Computed properties of ZrSn3Te4S4 (P2/m)

ZrSn3Te4S4 was built from ZrSn3S8 (P2/m; itself made from SnS2 by substitution) by replacing 50% of the S by Te in an ordered pattern.

rev-vdW-DF2: plane-wave DFT (VASP), gave the structure
HSE06+D3(BJ): hybrid DFT (VASP), at the rev-vdW-DF2 geometry
r2SCAN+D3(BJ): meta-GGA DFT (GPAW), at the rev-vdW-DF2 geometry

Computing times, on virtual CPUs of a shared Intel Xeon server
Method | k-points | One run
rev-vdW-DF2 (VASP) | 4×9×4 | not given
r2SCAN+D3(BJ) (GPAW) | 4×9×4 | 8.5 min on 8 CPUs
HLE17 (VASP) | 4×9×4 | not given
HSE06+D3(BJ) (VASP) | 4×8×4 | not given
One run is the wall time to compute the 12-atom cell from scratch, at fixed geometry with those k-points, plus any analysis of its bands, orbitals and charges, which differs between methods. HSE06+D3(BJ) (VASP) takes its exact exchange from every second k-point along each axis.

The formation energy's elemental references include the S8 molecule. HSE06+D3(BJ) tends to make a metal's bands too wide and its moments too large, so a GGA is often nearer to measurement. The density of states is a broadened average over interpolated bands, and can be 20% or more from the value at the Fermi level itself.

Property | Method and value
Formation energy (eV/atom) | rev-vdW-DF2 gives −0.515
Volume per atom (Å³) | rev-vdW-DF2 gives 27.93
Density of states within 0.4 eV of E_F (states/eV per atom) | rev-vdW-DF2 gives 0.31, HSE06+D3(BJ) gives 0.15, r2SCAN+D3(BJ) gives 0.24

It has no band gap in rev-vdW-DF2. It has none in HSE06+D3(BJ) either.

Its rev-vdW-DF2 energy of mixing from ZrSn3S8 and ZrSn3Te8 in the P2/m structure is +15 meV/atom.

The crystal is monoclinic (P2/m). Its primitive cell in extended XYZ format, in Å:
12
Lattice="8.9518 0 -0.254 0 3.7935 0 -0.409 0 9.8825" pbc="T T T"
Te 4.255 1.897 6.803
Te 4.288 1.897 2.825
Te 8.862 1.897 1.725
Te -0.32 1.897 7.903
S 7.01 0 4.613
S 6.289 0 0.023
S 2.253 0 9.605
S 1.533 0 5.015
Zr -0.205 1.897 4.941
Sn 6.454 0 7.293
Sn 2.088 0 2.335
Sn 4.476 1.897 -0.127